Computed properties of Ca2O2Cl3 (C2/m)

The starting structure is a calculated one from the Alexandria database (agm005555361).

Structure relaxed by r2SCAN in our DFT code. Also run on that structure: the hybrid HSE06 (our DFT code). Relaxed separately: PBEsol (our DFT code) and the machine-learned potential MACE-MPA-0.

Computing times, on virtual CPUs of a shared AMD EPYC server
Method | k-points | One run
r2SCAN (our DFT code) | 10×10×6 | 1.7 min on 1 CPU
r2SCAN (VASP) | 10×10×6 | not given
PBEsol (our DFT code) | 10×10×6 | 74 s on 1 CPU
TM (VASP) | 10×10×6 | not given
r2SCAN (our DFT code, second run) | 10×10×6 | 71 s on 1 CPU
OFR2 (VASP) | 10×10×6 | not given
HSE06 (our DFT code) | 10×10×6 | 51 s on 8 CPUs
MACE-MPA-0 | n/a | under 1 s on 1 CPU
One run is the wall time to compute the 7-atom cell from scratch, at fixed geometry with those k-points, plus any analysis of its bands, orbitals and charges, which differs between methods.

HSE06 tends to make a metal's bands too wide and its moments too large, so a GGA is often nearer to measurement. The density of states is a broadened average over interpolated bands, and can be 20% or more from the value at the Fermi level itself.

data_Ca2O2Cl3
_symmetry_space_group_name_H-M 'C2/m'
_symmetry_Int_Tables_number 12
_cell_length_a 12.403
_cell_length_b 4.038
_cell_length_c 6.18
_cell_angle_alpha 90
_cell_angle_beta 98.7
_cell_angle_gamma 90
loop_
_atom_site_label
_atom_site_fract_x
_atom_site_fract_y
_atom_site_fract_z
O1 0 0.3337 0
Cl1 0 0 0.5
Cl2 0.2625 0 0.2614
Ca1 0.6207 0 0.3075

Property | Method and value
Formation energy (eV/atom) | r2SCAN gives −2.093, PBEsol gives −1.934, MACE-MPA-0 gives −2.067
Volume per atom (Å³) | r2SCAN gives 21.85, PBEsol gives 21.68, MACE-MPA-0 gives 22.48
Bulk modulus (GPa) | PBEsol gives 18, MACE-MPA-0 gives 24
Density of states at E_F (states/eV per atom) | r2SCAN gives 0.63, HSE06 gives 0.33, PBEsol gives 0.61
Shear modulus (GPa) | PBEsol gives 9, MACE-MPA-0 gives 11
Debye temperature from elasticity (K) | PBEsol gives 235, MACE-MPA-0 gives 256
Highest phonon at Γ (cm⁻¹) | PBEsol gives 1143, MACE-MPA-0 gives 1083

It has no band gap in r2SCAN, and the states at the Fermi level are mainly O p. It has none in HSE06 either.

At 0 K, PBEsol finds no imaginary vibration at the zone centre.